Relaxed structures: URhGa

The amount of Pb in URhGa was varied, by putting it in place of one Ga atom in cells of 27 and 18 atoms. In each cell the atoms and the lattice relaxed.

Pb substituting for Ga in URhGa (P-62m), 11.1% Pb, spin-polarized, relaxed in PBEsol:
27
Lattice="-3.3737 5.9037 -4.0613 -3.4256 -5.9333 -4.0608 -6.7996 -0.0301 4.0613" pbc="T T T"
U -5.325 -2.538 -6.074
U -9.709 -0.007 -6.074
Rh -6.75 0.055 -6.076
U -5.383 2.424 -6.144
Ga -4.239 -4.462 -4.062
Ga -7.615 -1.442 -4.086
Ga -11.918 -0.029 -4.062
Pb -4.218 4.442 -4.075
Rh -3.389 -1.981 -4.032
Ga -5.195 -0.05 -4.047
Ga -7.619 1.349 -4.047
Rh -10.194 1.948 -4.032
U -2.907 0.035 -2.07
U -8.69 3.373 -2.07
U -8.759 -3.424 -2.03
U -5.397 -2.539 -2.007
U -9.674 -0.07 -2.007
Rh -6.816 -0.058 -2.019
U -5.39 2.412 -1.978
Rh -3.543 -2.034 -0.025
Ga -7.608 -1.43 0.042
Ga -5.165 -0.011 -0.009
Ga -7.6 1.395 -0.009
Rh -10.163 1.788 -0.025
Rh -3.399 1.97 -0.013
Rh -6.768 3.914 -0.013
Rh -6.726 0.098 2.009

Pb substituting for Ga in URhGa (P-62m), 16.7% Pb, spin-polarized, relaxed in PBEsol:
{"group": "Amm2", "cell": {"a": 8.11, "b": 11.809, "c": 6.9}, "sites": [["Ga", "2a", 0, 0, 0.7647], ["Ga", "4d", 0, 0.1222, 0.1168], ["Ga", "4e", 0.5, 0.1189, 0.1276], ["Pb", "2b", 0.5, 0, 0.751], ["Rh", "4c", 0.2458, 0, 0.0145], ["Rh", "4d", 0, 0.1645, 0.5002], ["Rh", "4e", 0.5, 0.1769, 0.4884], ["U", "4c", 0.2403, 0, 0.4138], ["U", "8f", 0.2479, 0.215, 0.7904]]}
